Crystal record: KBaMnO3 (Cmce)

The starting structure is that of KBaFeO3 (Cmce), with Fe replaced by Mn.

VASP relaxed the atoms and the lattice in PBE+U, with PBE PAW potentials (O, K_sv, Mn_pv, Ba_sv_GW), a 520 eV cutoff, Gaussian smearing of 0.05 eV, U = 3.9 eV on Mn d and 4×4×2 k-points along the computed cell's own vectors. r2SCAN was run once at that geometry, with no U, from the same starting spins. The spins are collinear and spin–orbit coupling is left out, so no moment has an orbital part. An atom's moment is the part within a sphere round it, so the atoms' moments needn't add up to the cell's. In a test, such moments on V to Ni lay typically 0.2 to 0.4 μB from measured ordered moments. In a test, a search of spin orders like the one below ended with antiparallel spins for three in four known antiferromagnets, and with parallel ones for seven in eight ferromagnets.

Computing times, on virtual CPUs of a shared server
Method | k-points | Work | Runs | Total CPU time
PBE+U (VASP) | 4×4×2 | 1 cell of 24 atoms, relaxed | 6 | 8.6 h
r2SCAN (VASP) | 4×4×2 | 1 cell of 24 atoms, fixed geometry | 1 | 2 h
A total includes any relaxation, mostly from another method's geometry, and further runs for band edges, spin states, other properties or references, whose cells and meshes can differ.

A machine-learned potential finds that the relaxed structure, once disturbed, distorts and gains about 25 meV per atom or more. The PBE+U formation energy is against the pure elements, each relaxed by the same method but with no U on Mn. It includes the fitted corrections of Wang et al. (2021) that the Materials Project uses: −0.687 eV for each O and −1.668 eV for each Mn. In a test on known compounds, such values lay typically 0.05 eV per atom from measured enthalpies, and over 0.18 in one case of ten. It doesn't show whether the crystal is stable against other compounds.

The crystal is orthorhombic, Cmce (No. 64), with a = 5.951 Å, b = 11.524 Å, c = 13.021 Å. These and the sites are of the conventional cell, and the computed one has 24 atoms.

Element | Site | Position | Spin moment in PBE+U (μB) | Spin moment in r2SCAN (μB)
O | 8e | 1/4, 0.2081, 1/4 | 0.06 | 0.06
O | 8f | 0, 0.4188, 0.1189 | −0.02 | 0.05
O | 8f | 0, 0.1728, 0.0444 | −0.04 | 0.03
K | 8f | 0, 0.4560, 0.3577 | 0.00 | 0.00
Mn | 8f | 0, 0.2628, 0.1622 | 3.81 | 3.63
Ba | 8f | 0, 0.1414, 0.4176 | 0.00 | 0.00

Net spin moment of the 24-atom cell: PBE+U gives 16.00 μB, r2SCAN gives 16.00 μB
Formation energy: PBE+U gives −2.223 eV/atom
Volume: PBE+U gives 18.60 Å³ per atom

In PBE+U the state given has parallel spins, and a gap at the computed k-points. Its spins started with sizes of 5 μB on Mn. The crystal was first relaxed from a start with parallel spins, and two other patterns of signs were then tried at that geometry. The first state is the one given. The nearest other had antiparallel spins that cancel, and lay within 1 meV per atom of Mn of it, above or below. So small a difference leaves the true order open. The relaxation kept the symmetry of the atoms and their starting spins. Any distortions of under 0.02 Å were then averaged out.